Relaxed structures: NbGe

Films of NbGe with (001) faces were cut to different thicknesses. Each has the bulk's composition, and bare surfaces. The in-plane lattice was held at the bulk's, and all atoms relaxed.

NbGe (P213), relaxed in r2SCAN:
{"group": "P2_13", "cell": {"a": 5.136}, "sites": [["Ge", "4a", 0.0967, 0.5967, 0.9033], ["Nb", "4a", 0.1109, 0.1109, 0.1109]]}

NbGe (P213), relaxed in PBEsol:
{"group": "P2_13", "cell": {"a": 5.1}, "sites": [["Ge", "4a", 0.0969, 0.5969, 0.9031], ["Nb", "4a", 0.1102, 0.1102, 0.1102]]}

NbGe (P213), relaxed in r2SCAN+SOC:
{"group": "P2_13", "cell": {"a": 5.136}, "sites": [["Ge", "4a", 0.0967, 0.5967, 0.9033], ["Nb", "4a", 0.1109, 0.1109, 0.1109]]}

The (001) surface of NbGe (P213), 7.6 Å film, relaxed in r2SCAN:
12
Lattice="5.1362 0 0 0 5.1362 0 0 0 19.2232" pbc="T T F"
Ge 4.337 2.078 6.616
Nb 1.759 3.03 6.742
Ge 2.199 0.371 7.491
Nb 4.697 4.584 7.588
Nb 0.701 2.023 9.004
Ge 3.221 3.059 9.177
Ge 0.653 4.645 10.047
Nb 3.269 0.545 10.219
Nb 2.129 3.12 11.636
Ge 4.767 2.197 11.732
Nb 4.327 4.674 12.481
Ge 1.769 0.491 12.607

The (001) surface of NbGe (P213), 7.6 Å film, relaxed in PBEsol:
12
Lattice="5.0996 0 0 0 5.0996 0 0 0 19.2232" pbc="T T F"
Ge 4.302 2.044 6.656
Nb 1.745 3.017 6.765
Ge 2.183 0.381 7.507
Nb 4.669 4.55 7.599
Nb 0.696 2.009 9.021
Ge 3.197 3.042 9.176
Ge 0.647 4.608 10.048
Nb 3.246 0.541 10.202
Nb 2.12 3.099 11.624
Ge 4.733 2.169 11.717
Nb 4.295 4.632 12.458
Ge 1.752 0.506 12.567

The (001) surface of NbGe (P213), 7.6 Å film, relaxed in r2SCAN+SOC:
12
Lattice="5.1361 0 0 0 5.1361 0 0 0 19.2232" pbc="T T F"
Ge 4.338 2.08 6.616
Nb 1.76 3.031 6.742
Ge 2.198 0.372 7.491
Nb 4.696 4.586 7.588
Nb 0.701 2.023 9.005
Ge 3.221 3.059 9.176
Ge 0.653 4.645 10.047
Nb 3.269 0.545 10.218
Nb 2.128 3.118 11.635
Ge 4.766 2.196 11.732
Nb 4.328 4.673 12.481
Ge 1.77 0.488 12.607

The (001) surface of NbGe (P213), 10.2 Å film, relaxed in r2SCAN:
16
Lattice="5.1362 0 0 0 5.1362 0 0 0 21.773" pbc="T T F"
Ge 4.217 2.133 6.6
Nb 1.63 3.032 6.752
Ge 2.076 0.387 7.473
Nb 4.575 4.631 7.62
Nb 0.609 2.032 9.02
Ge 3.107 3.088 9.168
Nb 3.142 0.569 10.132
Ge 0.533 4.672 10.094
Nb 1.994 3.137 11.641
Ge 4.603 2.104 11.679
Ge 2.029 0.52 12.605
Nb 4.527 4.6 12.753
Nb 0.562 2.062 14.153
Ge 3.061 2.955 14.3
Nb 3.506 0.464 15.021
Ge 0.919 4.701 15.173

The (001) surface of NbGe (P213), 10.2 Å film, relaxed in PBEsol:
16
Lattice="5.0996 0 0 0 5.0996 0 0 0 21.773" pbc="T T F"
Ge 4.187 2.097 6.65
Nb 1.626 3.02 6.781
Ge 2.069 0.395 7.5
Nb 4.557 4.591 7.634
Nb 0.606 2.018 9.042
Ge 3.087 3.074 9.179
Nb 3.117 0.565 10.137
Ge 0.526 4.638 10.101
Nb 1.982 3.115 11.636
Ge 4.573 2.088 11.672
Ge 2.013 0.524 12.593
Nb 4.494 4.568 12.731
Nb 0.543 2.042 14.139
Ge 3.03 2.945 14.273
Nb 3.474 0.47 14.992
Ge 0.912 4.646 15.123

The (001) surface of NbGe (P213), 10.2 Å film, relaxed in r2SCAN+SOC:
16
Lattice="5.1361 0 0 0 5.1361 0 0 0 21.773" pbc="T T F"
Ge 4.219 2.134 6.6
Nb 1.632 3.031 6.752
Ge 2.077 0.386 7.475
Nb 4.576 4.631 7.619
Nb 0.609 2.032 9.019
Ge 3.108 3.089 9.169
Nb 3.141 0.569 10.133
Ge 0.532 4.672 10.094
Nb 1.995 3.137 11.64
Ge 4.604 2.104 11.679
Ge 2.028 0.521 12.604
Nb 4.527 4.6 12.753
Nb 0.56 2.063 14.154
Ge 3.06 2.954 14.298
Nb 3.504 0.463 15.021
Ge 0.917 4.702 15.173

The (001) surface of NbGe (P213), 12.7 Å film, relaxed in r2SCAN:
20
Lattice="5.1362 0 0 0 5.1362 0 0 0 24.3228" pbc="T T F"
Ge 4.291 2.098 6.602
Nb 1.72 3.026 6.722
Ge 2.157 0.366 7.463
Nb 4.657 4.592 7.6
Nb 0.68 2.004 8.986
Ge 3.174 3.056 9.155
Ge 0.567 4.643 10.078
Nb 3.184 0.538 10.152
Nb 2.064 3.152 11.618
Ge 4.69 2.057 11.667
Ge 2.122 0.511 12.656
Nb 4.632 4.552 12.705
Nb 0.616 2.03 14.171
Ge 3.135 3.061 14.244
Ge 0.606 4.648 15.168
Nb 3.248 0.564 15.336
Nb 2.089 3.112 16.722
Ge 4.725 2.202 16.86
Nb 4.289 4.679 17.601
Ge 1.723 0.47 17.721

The (001) surface of NbGe (P213), 12.7 Å film, relaxed in PBEsol:
20
Lattice="5.0996 0 0 0 5.0996 0 0 0 24.3228" pbc="T T F"
Ge 4.256 2.063 6.659
Nb 1.707 3.016 6.76
Ge 2.143 0.377 7.501
Nb 4.634 4.557 7.627
Nb 0.671 1.994 9.019
Ge 3.15 3.044 9.176
Ge 0.564 4.612 10.098
Nb 3.16 0.536 10.161
Nb 2.05 3.124 11.625
Ge 4.656 2.043 11.672
Ge 2.106 0.507 12.651
Nb 4.6 4.525 12.698
Nb 0.61 2.013 14.162
Ge 3.114 3.037 14.225
Ge 0.6 4.606 15.146
Nb 3.221 0.556 15.304
Nb 2.084 3.093 16.696
Ge 4.693 2.173 16.822
Nb 4.257 4.634 17.562
Ge 1.706 0.487 17.664

The (001) surface of NbGe (P213), 12.7 Å film, relaxed in r2SCAN+SOC:
20
Lattice="5.1361 0 0 0 5.1361 0 0 0 24.3228" pbc="T T F"
Ge 4.293 2.098 6.601
Nb 1.722 3.025 6.722
Ge 2.156 0.365 7.464
Nb 4.656 4.592 7.6
Nb 0.679 2.003 8.986
Ge 3.174 3.056 9.155
Ge 0.566 4.642 10.078
Nb 3.184 0.538 10.152
Nb 2.064 3.152 11.618
Ge 4.69 2.058 11.666
Ge 2.122 0.51 12.656
Nb 4.632 4.552 12.705
Nb 0.616 2.03 14.171
Ge 3.134 3.062 14.245
Ge 0.606 4.648 15.168
Nb 3.248 0.565 15.336
Nb 2.088 3.112 16.722
Ge 4.724 2.203 16.859
Nb 4.29 4.679 17.601
Ge 1.725 0.47 17.722

The (001) surface of NbGe (P213), 15.3 Å film, relaxed in r2SCAN:
24
Lattice="5.1362 0 0 0 5.1362 0 0 0 26.8725" pbc="T T F"
Ge 4.233 2.119 6.589
Nb 1.652 3.036 6.722
Ge 2.088 0.382 7.452
Nb 4.587 4.613 7.598
Nb 0.618 2.027 8.991
Ge 3.116 3.077 9.151
Nb 3.128 0.553 10.135
Ge 0.509 4.667 10.076
Nb 1.992 3.164 11.603
Ge 4.621 2.083 11.657
Ge 2.072 0.518 12.641
Nb 4.572 4.578 12.717
Nb 0.565 2.01 14.156
Ge 3.064 3.086 14.232
Ge 0.515 4.651 15.216
Nb 3.144 0.596 15.269
Nb 2.008 3.121 16.738
Ge 4.627 2.099 16.797
Ge 2.02 0.509 17.721
Nb 4.518 4.595 17.882
Nb 0.549 2.045 19.275
Ge 3.048 2.95 19.421
Nb 3.484 0.468 20.151
Ge 0.903 4.687 20.284

The (001) surface of NbGe (P213), 15.3 Å film, relaxed in PBEsol:
24
Lattice="5.0996 0 0 0 5.0996 0 0 0 26.8725" pbc="T T F"
Ge 4.203 2.08 6.659
Nb 1.646 3.025 6.769
Ge 2.082 0.391 7.502
Nb 4.571 4.575 7.633
Nb 0.615 2.017 9.032
Ge 3.097 3.063 9.181
Ge 0.51 4.635 10.104
Nb 3.108 0.551 10.156
Nb 1.983 3.133 11.619
Ge 4.591 2.067 11.673
Ge 2.055 0.513 12.648
Nb 4.54 4.548 12.714
Nb 0.559 1.999 14.158
Ge 3.044 3.063 14.225
Ge 0.509 4.616 15.2
Nb 3.116 0.584 15.254
Nb 1.991 3.101 16.716
Ge 4.589 2.085 16.769
Ge 2.003 0.513 17.691
Nb 4.484 4.566 17.841
Nb 0.529 2.025 19.24
Ge 3.018 2.941 19.37
Nb 3.453 0.475 20.104
Ge 0.896 4.63 20.213

The (001) surface of NbGe (P213), 15.3 Å film, relaxed in r2SCAN+SOC:
24
Lattice="5.1361 0 0 0 5.1361 0 0 0 26.8725" pbc="T T F"
Ge 4.235 2.12 6.588
Nb 1.654 3.035 6.722
Ge 2.089 0.381 7.453
Nb 4.588 4.613 7.598
Nb 0.618 2.027 8.991
Ge 3.116 3.077 9.152
Nb 3.128 0.553 10.136
Ge 0.509 4.667 10.075
Nb 1.992 3.164 11.603
Ge 4.622 2.083 11.657
Ge 2.071 0.518 12.64
Nb 4.571 4.579 12.717
Nb 0.565 2.011 14.155
Ge 3.065 3.086 14.232
Ge 0.515 4.651 15.216
Nb 3.144 0.596 15.27
Nb 2.008 3.121 16.737
Ge 4.627 2.099 16.797
Ge 2.02 0.509 17.721
Nb 4.518 4.595 17.881
Nb 0.548 2.045 19.275
Ge 3.048 2.949 19.419
Nb 3.482 0.466 20.15
Ge 0.901 4.688 20.284
